Relaxed structures: GeSi2N4

Biaxial strain was applied to GeSi2N4 in the (001) plane. Positive strain is tensile. Indices refer to the conventional cell of the ordered crystal (P21/m). On the hexagonal axes of the simpler crystal in which Si and Ge aren't told apart, (001) is of the type {10-10}. The atoms and the rest of the lattice relaxed, so that the only stress is the imposed one.

GeSi2N4 (P21/m), -2% biaxial strain in the (001) plane, relaxed in PBE (Quantum ESPRESSO):
{"group": "P2_1/m", "cell": {"a": 7.637, "b": 2.926, "c": 7.875, "beta": 118.85}, "sites": [["Ge", "2e", 0.2308, 0.25, 0.8292], ["N", "2e", 0.0407, 0.75, 0.3441], ["N", "2e", 0.3004, 0.75, 0.9857], ["N", "2e", 0.3299, 0.25, 0.3044], ["N", "2e", 0.339, 0.25, 0.6646], ["Si", "2e", 0.1805, 0.25, 0.4155], ["Si", "2e", 0.4036, 0.75, 0.2369]]}

GeSi2N4 (P21/m), -1% biaxial strain in the (001) plane, relaxed in PBE (Quantum ESPRESSO):
{"group": "P2_1/m", "cell": {"a": 7.715, "b": 2.956, "c": 7.849, "beta": 119.25}, "sites": [["Ge", "2e", 0.231, 0.25, 0.8282], ["N", "2e", 0.0416, 0.75, 0.3408], ["N", "2e", 0.302, 0.75, 0.9844], ["N", "2e", 0.3313, 0.25, 0.3032], ["N", "2e", 0.3382, 0.25, 0.6629], ["Si", "2e", 0.1802, 0.25, 0.4115], ["Si", "2e", 0.4054, 0.75, 0.2374]]}

GeSi2N4 (P21/m), +1% biaxial strain in the (001) plane, relaxed in PBE (Quantum ESPRESSO):
{"group": "P2_1/m", "cell": {"a": 7.799, "b": 3.015, "c": 7.828, "beta": 119.52}, "sites": [["Ge", "2e", 0.4045, 0.75, 0.2305], ["N", "2e", 0.0328, 0.75, 0.3339], ["N", "2e", 0.2911, 0.75, 0.9566], ["N", "2e", 0.3228, 0.25, 0.3041], ["N", "2e", 0.3232, 0.25, 0.6633], ["Si", "2e", 0.1708, 0.25, 0.4088], ["Si", "2e", 0.224, 0.25, 0.82]]}

GeSi2N4 (P21/m), +2% biaxial strain in the (001) plane, relaxed in PBE (Quantum ESPRESSO):
{"group": "P2_1/m", "cell": {"a": 7.776, "b": 3.045, "c": 7.805, "beta": 118.65}, "sites": [["Ge", "2e", 0.4054, 0.75, 0.2302], ["N", "2e", 0.035, 0.75, 0.335], ["N", "2e", 0.2871, 0.75, 0.956], ["N", "2e", 0.3224, 0.25, 0.6639], ["N", "2e", 0.3252, 0.25, 0.305], ["Si", "2e", 0.1721, 0.25, 0.4104], ["Si", "2e", 0.2205, 0.25, 0.8201]]}

GeSi2N4 (P21/m), +2% biaxial strain in the (001) plane, other dimensions held, relaxed in PBE (Quantum ESPRESSO):
{"group": "P2_1/m", "cell": {"a": 7.862, "b": 3.045, "c": 7.888, "beta": 119.38}, "sites": [["Ge", "2e", 0.4045, 0.75, 0.2292], ["N", "2e", 0.0343, 0.75, 0.3341], ["N", "2e", 0.2895, 0.75, 0.955], ["N", "2e", 0.3228, 0.25, 0.6629], ["N", "2e", 0.3234, 0.25, 0.3033], ["Si", "2e", 0.1722, 0.25, 0.4087], ["Si", "2e", 0.2222, 0.25, 0.8184]]}
